Relaxed structures: CuSn2GaO4

In CuSn2GaO4, one O atom in 16 (next to 1 Ga and 3 Sn) was replaced by N, F or S. All runs used one cell of 32 atoms, in which the atoms and the lattice relaxed.

CuSn2GaO4 (C2/m), relaxed in r2SCAN:
{"group": "C2/m", "cell": {"a": 11.81, "b": 3.233, "c": 6.101, "beta": 105.37}, "sites": [["Cu", "2c", 0, 0, 0.5], ["Ga", "2b", 0, 0.5, 0], ["O", "4i", 0.0391, 0, 0.2232], ["O", "4i", 0.1652, 0.5, 0.0263], ["Sn", "4i", 0.2357, 0, 0.2527]]}

CuSn2GaO4 (C2/m), relaxed in PBEsol:
{"group": "C2/m", "cell": {"a": 11.762, "b": 3.235, "c": 6.055, "beta": 106.44}, "sites": [["Cu", "2c", 0, 0, 0.5], ["Ga", "2b", 0, 0.5, 0], ["O", "4i", 0.0402, 0, 0.2261], ["O", "4i", 0.1662, 0.5, 0.0272], ["Sn", "4i", 0.2408, 0, 0.2582]]}

CuSn2GaO4 (C2/m), relaxed in r2SCAN+rVV10:
{"group": "C2/m", "cell": {"a": 11.725, "b": 3.214, "c": 6.067, "beta": 106.51}, "sites": [["Cu", "2c", 0, 0, 0.5], ["Ga", "2b", 0, 0.5, 0], ["O", "4i", 0.0408, 0, 0.225], ["O", "4i", 0.1662, 0.5, 0.0268], ["Sn", "4i", 0.2404, 0, 0.2564]]}

N substituting for O (next to 1 Ga and 3 Sn) in CuSn2GaO4 (C2/m), 1 in 16, relaxed in r2SCAN:
32
Lattice="-6.9488 -1.6247 1.4943 -4.2552 5.0761 -3.9422 2.7995 -6.7499 -5.4446" pbc="T T T"
O -2.441 -1.736 -8.547
Sn -5.662 -3.323 -7.17
Cu -2.811 -1.799 -6.745
O -6.89 -1.644 -6.699
O 1.275 -5.097 -6.633
Cu -2.865 1.508 -6.618
Sn 0.142 -3.417 -5.826
O -5.747 0.128 -5.094
O -3.138 -1.877 -4.952
O -3.179 -5.135 -4.875
N -5.7 -3.34 -4.943
O -3.339 1.774 -4.843
Sn -7.077 1.774 -4.581
Ga -3.971 -3.481 -4.271
Sn -6.787 -1.629 -4.304
Ga -4.258 3.457 -4.001
Ga -4.172 -6.799 -3.899
Ga -4.358 0.334 -3.784
Sn -1.525 -1.652 -3.551
Sn -1.4 -5.091 -3.378
O -5.246 1.889 -3.051
O -5.139 -5.357 -2.962
O -2.695 -3.392 -2.878
O -5.194 -1.186 -2.929
O -2.688 0.046 -2.924
Sn -8.464 0.141 -1.961
O -9.718 1.751 -1.299
O -1.549 -1.659 -1.242
Cu -5.615 1.744 -1.244
Cu -5.553 -1.372 -1.143
Sn -2.743 0 -0.557
O -6.021 -1.611 0.625

N substituting for O (next to 1 Ga and 3 Sn) in CuSn2GaO4 (C2/m), 1 in 16, relaxed in PBEsol:
32
Lattice="-6.8823 -1.6379 1.3827 -4.2488 4.9229 -4.0185 2.6383 -6.5536 -5.3902" pbc="T T T"
O -2.571 -1.651 -8.523
Sn -5.697 -3.276 -7.315
O -6.99 -1.612 -6.853
Cu -2.931 -1.614 -6.72
Cu -2.905 1.552 -6.701
O 1.133 -4.931 -6.585
Sn -0.075 -3.278 -5.917
N -5.788 -3.274 -5.155
O -5.764 0.037 -5.213
O -3.275 -4.942 -4.92
O -3.289 -1.599 -4.917
O -3.298 1.636 -4.91
Sn -7.019 1.658 -4.556
Sn -6.952 -1.629 -4.535
Ga -4.25 -3.301 -4.06
Ga -4.239 3.296 -4.053
Ga -4.236 -6.586 -4.016
Ga -4.265 0.036 -4.001
Sn -1.504 -4.918 -3.486
Sn -1.53 -1.632 -3.518
O -5.182 -5.009 -3.091
O -5.188 -1.52 -3.082
O -5.214 1.665 -3.141
O -2.766 -3.271 -2.868
O -2.729 0.013 -2.84
Sn -8.379 0.01 -2.098
O -9.645 1.613 -1.465
Cu -5.552 -1.553 -1.29
Cu -5.564 1.639 -1.335
O -1.516 -1.646 -1.21
Sn -2.755 -0.009 -0.538
O -5.95 -1.642 0.495

N substituting for O (next to 1 Ga and 3 Sn) in CuSn2GaO4 (C2/m), 1 in 16, relaxed in r2SCAN+rVV10:
32
Lattice="-6.8578 -1.6322 1.3988 -4.2206 4.8959 -4.0096 2.6367 -6.5221 -5.4017" pbc="T T T"
O -2.548 -1.647 -8.532
Sn -5.661 -3.266 -7.294
O -6.945 -1.609 -6.847
Cu -2.905 -1.606 -6.717
Cu -2.875 1.538 -6.698
O 1.136 -4.908 -6.592
Sn -0.065 -3.263 -5.925
O -5.728 0.033 -5.205
N -5.756 -3.262 -5.144
O -3.251 -4.917 -4.908
O -3.259 -1.589 -4.903
O -3.271 1.626 -4.897
Sn -6.909 -1.623 -4.524
Sn -6.973 1.644 -4.549
Ga -4.224 -3.296 -4.051
Ga -4.213 -6.559 -4.012
Ga -4.236 0.033 -3.996
Ga -4.211 3.28 -4.048
Sn -1.497 -4.898 -3.481
Sn -1.519 -1.626 -3.51
O -5.156 -4.992 -3.09
O -5.162 -1.514 -3.081
O -5.187 1.651 -3.141
O -2.744 -3.258 -2.868
O -2.706 0.012 -2.838
Sn -8.346 0.009 -2.073
O -9.603 1.6 -1.445
Cu -5.529 -1.548 -1.28
Cu -5.536 1.631 -1.323
O -1.512 -1.639 -1.206
Sn -2.739 -0.008 -0.539
O -5.934 -1.637 0.512

F substituting for O (next to 1 Ga and 3 Sn) in CuSn2GaO4 (C2/m), 1 in 16, relaxed in r2SCAN:
32
Lattice="-7.209 -1.5875 1.443 -4.4068 4.7559 -3.9912 2.7991 -6.3403 -5.4327" pbc="T T T"
O -2.622 -1.541 -8.514
Sn -6.137 -3.174 -7.749
O -7.344 -1.645 -6.761
Cu -2.958 -4.786 -6.668
Cu -2.983 -1.558 -6.683
O 1.273 -4.688 -6.619
Sn -0.151 -3.125 -5.927
F -5.554 -3.162 -5.414
O -5.87 -0.061 -5.19
O -3.346 -1.586 -4.853
O -3.454 1.62 -4.882
O -3.389 -4.784 -4.846
Sn -7.288 -1.637 -4.485
Sn -7.185 1.492 -4.486
Ga -4.459 -6.283 -3.959
Ga -4.373 -0.027 -4.015
Ga -4.32 -3.186 -3.937
Ga -4.469 3.161 -3.947
Sn -1.568 -4.834 -3.428
Sn -1.584 -1.57 -3.379
O -5.393 -4.67 -3.109
O -5.371 -1.676 -3.145
O -5.393 1.547 -3.07
O -2.82 -3.201 -2.767
O -2.897 0.02 -2.784
Sn -8.841 0.062 -1.989
Cu -5.813 -4.673 -1.271
Cu -5.878 -1.67 -1.343
O -10.166 1.65 -1.32
O -1.58 -1.582 -1.124
Sn -2.816 0.074 -0.509
O -6.32 -1.6 0.478

F substituting for O (next to 1 Ga and 3 Sn) in CuSn2GaO4 (C2/m), 1 in 16, relaxed in PBEsol:
32
Lattice="-7.0447 -1.5766 1.4103 -4.3393 4.7681 -4.0161 2.724 -6.3671 -5.4436" pbc="T T T"
O -2.62 -1.564 -8.548
Sn -5.969 -3.166 -7.78
O -7.2 -1.635 -6.817
Cu -2.914 -4.793 -6.708
Cu -2.954 -1.578 -6.725
O 1.202 -4.715 -6.637
Sn -0.249 -3.15 -5.99
F -5.52 -3.185 -5.423
O -5.793 -0.054 -5.223
O -3.317 -4.78 -4.891
O -3.286 -1.597 -4.899
O -3.374 1.618 -4.915
Sn -7.229 -1.622 -4.548
Sn -7.117 1.516 -4.547
Ga -4.377 -6.294 -3.995
Ga -4.247 -3.189 -3.965
Ga -4.298 -0.028 -4.043
Ga -4.387 3.168 -3.978
Sn -1.477 -4.827 -3.434
Sn -1.481 -1.577 -3.394
O -5.294 -1.672 -3.169
O -5.308 -4.689 -3.136
O -5.308 1.554 -3.094
O -2.757 -3.201 -2.785
O -2.825 0.013 -2.811
Sn -8.579 0.068 -2.029
Cu -5.751 -1.655 -1.368
O -9.929 1.665 -1.38
Cu -5.682 -4.689 -1.307
O -1.541 -1.585 -1.151
Sn -2.82 0.058 -0.558
O -6.148 -1.581 0.449

F substituting for O (next to 1 Ga and 3 Sn) in CuSn2GaO4 (C2/m), 1 in 16, relaxed in r2SCAN+rVV10:
32
Lattice="-7.0517 -1.5693 1.4297 -4.3277 4.731 -4.0068 2.7354 -6.3126 -5.4456" pbc="T T T"
O -2.604 -1.545 -8.549
Sn -5.961 -3.145 -7.76
O -7.188 -1.629 -6.789
Cu -2.903 -4.757 -6.696
Cu -2.946 -1.56 -6.714
O 1.224 -4.673 -6.64
Sn -0.223 -3.121 -5.982
F -5.479 -3.153 -5.422
O -5.772 -0.055 -5.216
O -3.306 -4.75 -4.866
O -3.271 -1.581 -4.875
O -3.366 1.611 -4.894
Sn -7.201 -1.616 -4.529
Sn -7.095 1.497 -4.533
Ga -4.369 -6.248 -3.979
Ga -4.239 -3.166 -3.957
Ga -4.29 -0.024 -4.03
Ga -4.379 3.145 -3.968
Sn -1.485 -4.796 -3.422
Sn -1.497 -1.563 -3.382
O -5.287 -1.658 -3.167
O -5.303 -4.651 -3.132
O -5.306 1.541 -3.092
O -2.757 -3.178 -2.776
O -2.825 0.017 -2.798
Sn -8.593 0.068 -1.995
Cu -5.752 -1.643 -1.354
Cu -5.685 -4.653 -1.289
O -9.935 1.652 -1.345
O -1.544 -1.573 -1.145
Sn -2.808 0.063 -0.548
O -6.153 -1.576 0.476

S substituting for O (next to 1 Ga and 3 Sn) in CuSn2GaO4 (C2/m), 1 in 16, relaxed in r2SCAN:
32
Lattice="-7.2637 -1.6475 1.3986 -4.4977 4.9461 -4.1442 2.7679 -6.5984 -5.5477" pbc="T T T"
O -2.737 -1.601 -8.779
Sn -6.379 -3.306 -8.153
O -7.456 -1.707 -7.11
Cu -3.035 -1.378 -6.947
O 1.146 -4.903 -6.708
Cu -3.046 1.546 -6.743
Sn -0.181 -3.283 -6.326
S -5.516 -3.328 -5.512
O -5.987 0.007 -5.326
O -3.389 -5.442 -5.148
O -3.299 -1.195 -5.123
O -3.54 1.712 -4.959
Sn -7.318 -1.593 -4.93
Sn -7.195 1.593 -4.636
Ga -4.442 0.036 -4.16
Ga -4.582 -6.595 -4.108
Ga -4.574 3.279 -4.13
Sn -1.806 -4.979 -3.832
Sn -1.76 -1.606 -3.736
Ga -4.751 -3.3 -3.408
O -5.496 1.628 -3.217
O -2.934 -3.306 -3.056
O -5.365 -5.036 -2.99
O -5.359 -1.556 -3.045
O -2.927 0.038 -2.867
Sn -9.011 0.019 -2.189
O -10.295 1.673 -1.555
Cu -5.851 1.376 -1.403
Cu -5.953 -1.567 -1.311
O -1.594 -1.679 -1.147
Sn -2.788 -0.007 -0.596
O -6.474 -1.739 0.459

S substituting for O (next to 1 Ga and 3 Sn) in CuSn2GaO4 (C2/m), 1 in 16, relaxed in PBEsol:
32
Lattice="-7.1365 -1.6491 1.3656 -4.435 4.9385 -4.1452 2.697 -6.5889 -5.5146" pbc="T T T"
O -2.748 -1.618 -8.741
Sn -6.268 -3.308 -8.143
O -7.356 -1.708 -7.096
Cu -3 -1.399 -6.919
O 1.095 -4.902 -6.691
Cu -3.021 1.553 -6.743
Sn -0.21 -3.258 -6.262
S -5.398 -3.327 -5.548
O -5.911 0.004 -5.364
O -3.323 -5.415 -5.13
O -3.236 -1.218 -5.107
O -3.478 1.714 -4.966
Sn -7.227 -1.616 -4.891
Sn -7.16 1.58 -4.688
Ga -4.374 0.053 -4.18
Ga -4.514 -6.603 -4.12
Ga -4.531 3.272 -4.111
Sn -1.728 -4.983 -3.773
Sn -1.684 -1.604 -3.693
Ga -4.687 -3.3 -3.435
O -5.438 1.618 -3.226
O -5.341 -1.557 -3.085
O -5.358 -5.03 -3.028
O -2.888 -3.305 -2.997
O -2.888 0.037 -2.867
Sn -8.804 0.023 -2.197
O -10.116 1.672 -1.585
Cu -5.75 1.378 -1.414
Cu -5.88 -1.558 -1.342
O -1.593 -1.677 -1.169
Sn -2.81 -0.001 -0.617
O -6.368 -1.724 0.423

S substituting for O (next to 1 Ga and 3 Sn) in CuSn2GaO4 (C2/m), 1 in 16, relaxed in r2SCAN+rVV10:
32
Lattice="-7.0835 -1.6369 1.3793 -4.3999 4.9129 -4.1611 2.6846 -6.5531 -5.5438" pbc="T T T"
O -2.724 -1.609 -8.798
Sn -6.188 -3.283 -8.158
O -7.288 -1.696 -7.134
Cu -2.98 -1.403 -6.957
O 1.078 -4.868 -6.717
Cu -2.973 1.526 -6.749
Sn -0.283 -3.264 -6.346
S -5.416 -3.311 -5.519
O -5.87 0.007 -5.371
O -3.296 -5.377 -5.146
O -3.209 -1.216 -5.127
Sn -7.224 -1.578 -4.964
O -3.439 1.696 -4.964
Sn -7.091 1.583 -4.696
Ga -4.345 0.032 -4.18
Ga -4.487 -6.549 -4.129
Ga -4.484 3.258 -4.144
Sn -1.71 -4.949 -3.807
Sn -1.663 -1.601 -3.728
Ga -4.659 -3.275 -3.427
O -5.402 1.621 -3.243
O -5.251 -1.526 -3.07
O -5.264 -5.011 -3.007
O -2.849 -3.284 -3.047
O -2.84 0.036 -2.886
Sn -8.732 0.027 -2.192
O -10.04 1.665 -1.586
Cu -5.706 1.392 -1.413
Cu -5.806 -1.531 -1.325
O -1.567 -1.67 -1.184
Sn -2.784 -0.013 -0.643
O -6.291 -1.713 0.45
